Relaxed structures from a DFT study of S on Sb's site in AlSb (F-43m)

They can include metastable forms and reference structures, such as a clean host or a free molecule. Learned potentials proposed many of the starting structures, and made any amorphous part.

A periodic cell (Al27SSb26, net moment 1 μB), relaxed in r2SCAN+rVV10 with forces of up to 0.12 eV/Å left:
54
Lattice="9.2372 0 -9.2372 0 9.2372 -9.2372 9.2372 9.2372 0" pbc="T T T"
Al 15.403 15.402 -18.467
Al 9.345 9.327 -18.375
S 10.798 10.762 -16.957
Sb 13.827 13.822 -16.954
Sb 16.98 16.978 -16.926
Al 12.235 9.313 -15.496
Al 9.272 12.184 -15.457
Al 6.17 9.248 -15.381
Al 12.319 15.382 -15.393
Sb 10.78 7.737 -13.894
Sb 7.699 10.803 -13.854
Sb 13.826 10.787 -13.887
Sb 10.75 13.826 -13.891
Sb 16.946 13.856 -13.859
Sb 13.862 16.931 -13.863
Al 6.166 6.158 -12.322
Al 12.315 6.165 -12.312
Al 3.101 9.237 -12.309
Al 9.227 9.245 -12.328
Al 15.398 9.24 -12.308
Al 6.158 12.321 -12.304
Al 12.304 12.327 -12.327
Al 9.238 15.396 -12.307
Sb 7.704 7.696 -10.782
Sb 13.857 7.705 -10.77
Sb 4.62 10.787 -10.766
Sb 10.78 10.773 -10.788
Sb 7.705 13.86 -10.764
Sb 13.857 13.859 -10.789
Sb 10.801 4.588 -10.735
Sb 16.974 10.791 -10.738
Sb 10.786 16.969 -10.742
Al 6.161 3.094 -9.232
Al 9.24 6.154 -9.235
Al 6.165 9.241 -9.246
Al 12.317 9.244 -9.231
Al 3.028 12.172 -9.183
Al 9.242 12.306 -9.235
Al 12.32 15.387 -9.24
Sb 7.722 4.6 -7.683
Sb 4.593 7.727 -7.707
Sb 10.781 7.699 -7.694
Sb 7.704 10.768 -7.69
Sb 13.867 10.781 -7.695
Sb 10.788 13.847 -7.697
Al 0.012 6.154 -6.161
Al 6.156 6.165 -6.15
Al 6.161 12.322 -6.166
Al 3.09 3.077 -6.147
Al 9.247 9.235 -6.148
Sb 4.62 4.629 -4.611
Sb 7.7 7.704 -4.609
Sb 10.787 10.774 -4.609
Al 0.017 3.089 -3.071
